Relaxed structures: Hf3TaC4

In Hf3TaC4, every Ta atom was replaced by Ti, V or Mo. Each began in the structure of Hf3TaC4, and the atoms and the lattice relaxed within its symmetry.

Hf3VC4 (Pmmm), relaxed in PBEsol:
{"group": "Pmmm", "cell": {"a": 3.179, "b": 4.506, "c": 6.359}, "sites": [["C", "1e", 0, 0.5, 0], ["C", "1g", 0, 0.5, 0.5], ["C", "2s", 0.5, 0, 0.2652], ["Hf", "1a", 0, 0, 0], ["Hf", "2t", 0.5, 0.5, 0.2549], ["V", "1c", 0, 0, 0.5]]}

Hf3MoC4 (Pmmm), relaxed in PBEsol:
{"group": "Pmmm", "cell": {"a": 3.197, "b": 4.526, "c": 6.421}, "sites": [["C", "1e", 0, 0.5, 0], ["C", "1g", 0, 0.5, 0.5], ["C", "2s", 0.5, 0, 0.2576], ["Hf", "1a", 0, 0, 0], ["Hf", "2t", 0.5, 0.5, 0.2534], ["Mo", "1c", 0, 0, 0.5]]}

Hf3VC4 (Pmmm), held on the lattice of Hf3TaC4, relaxed in r2SCAN:
{"group": "Pmmm", "cell": {"a": 3.245, "b": 4.585, "c": 6.498}, "sites": [["C", "1e", 0, 0.5, 0], ["C", "1g", 0, 0.5, 0.5], ["C", "2s", 0.5, 0, 0.2639], ["Hf", "1a", 0, 0, 0], ["Hf", "2t", 0.5, 0.5, 0.2554], ["V", "1c", 0, 0, 0.5]]}

Hf3VC4 (Pmmm), held on the lattice of Hf3TaC4, relaxed in PBEsol:
{"group": "Pmmm", "cell": {"a": 3.224, "b": 4.556, "c": 6.455}, "sites": [["C", "1e", 0, 0.5, 0], ["C", "1g", 0, 0.5, 0.5], ["C", "2s", 0.5, 0, 0.2646], ["Hf", "1a", 0, 0, 0], ["Hf", "2t", 0.5, 0.5, 0.2552], ["V", "1c", 0, 0, 0.5]]}
